Relaxed structures: Ti2CSi

Films of Ti2CSi with (100) faces were cut to different thicknesses. Each has the bulk's composition, and bare surfaces. Indices refer to the conventional cell of the ordered crystal (Pmn21). The in-plane lattice was held at the bulk's, and all atoms relaxed.

The (100) surface of Ti2CSi (Pmn21), 4.5 Å film, relaxed in PBE (GPAW):
12
Lattice="6.8224 0 0 0 4.8661 0 0 0 15.9828" pbc="T T F"
Si 1.453 4.45 6.384
Ti 3.871 0.232 6.509
Ti 0.589 1.937 6.631
C 4.75 3.115 6.624
C 2.128 0.786 7.991
Si 5.304 1.815 7.991
Ti 3.053 2.901 7.991
Ti 6.077 4.228 7.991
Ti 0.589 1.937 9.352
C 4.75 3.115 9.359
Ti 3.871 0.232 9.474
Si 1.453 4.45 9.599

The (100) surface of Ti2CSi (Pmn21), 6.0 Å film, relaxed in PBE (GPAW):
16
Lattice="6.8224 0 0 0 4.8661 0 0 0 17.4742" pbc="T T F"
Si 1.492 4.499 6.376
Ti 3.943 0.728 6.559
Ti 0.465 1.962 6.711
C 5.032 2.572 6.676
C 2.165 0.964 7.832
Ti 3.265 2.956 7.907
Ti 5.924 4.104 7.93
Si 5.45 1.679 8.373
Si 1.373 4.112 9.101
Ti 0.898 1.671 9.544
Ti 3.558 0.523 9.567
C 4.658 3.397 9.643
C 1.791 0.139 10.798
Ti 6.358 4.396 10.763
Ti 2.88 3.161 10.915
Si 5.33 2.066 11.098

The (100) surface of Ti2CSi (Pmn21), 7.5 Å film, relaxed in PBE (GPAW):
20
Lattice="6.8224 0 0 0 4.8661 0 0 0 18.9656" pbc="T T F"
Ti 3.901 0.72 6.495
Si 1.44 4.545 6.498
C 4.957 2.616 6.607
Ti 0.439 1.998 6.664
C 2.181 1.103 7.696
Ti 3.176 2.977 7.89
Ti 5.94 4.086 7.95
Si 5.39 1.667 8.232
Ti 3.501 0.47 9.483
Ti 0.891 1.559 9.483
C 4.645 3.227 9.483
Si 1.293 3.983 9.483
Si 5.39 1.667 10.733
Ti 5.94 4.086 11.016
Ti 3.176 2.977 11.076
C 2.181 1.103 11.27
Ti 0.439 1.998 12.302
C 4.957 2.616 12.358
Ti 3.901 0.72 12.471
Si 1.44 4.545 12.468

The (100) surface of Ti2CSi (Pmn21), 8.9 Å film, relaxed in PBE (GPAW):
24
Lattice="6.8224 0 0 0 4.8661 0 0 0 20.457" pbc="T T F"
Ti 4.004 0.754 6.494
Si 1.487 4.577 6.454
C 5.041 2.616 6.627
Ti 0.448 2.023 6.662
C 2.252 1.105 7.653
Ti 3.212 2.996 7.865
Ti 6.003 4.133 7.973
Si 5.427 1.739 8.329
Ti 0.917 1.541 9.426
C 4.649 3.306 9.427
Ti 3.574 0.436 9.452
Si 1.346 3.972 9.47
C 2.174 0.872 11.03
Si 5.476 1.539 10.987
Ti 3.248 2.869 11.005
Ti 5.905 3.974 11.031
Si 1.395 4.172 12.128
Ti 0.819 1.7 12.484
Ti 3.61 0.563 12.592
C 4.57 3.538 12.804
C 1.781 0.183 13.83
Ti 6.374 4.456 13.795
Si 5.336 2.144 14.003
Ti 2.818 3.187 13.963
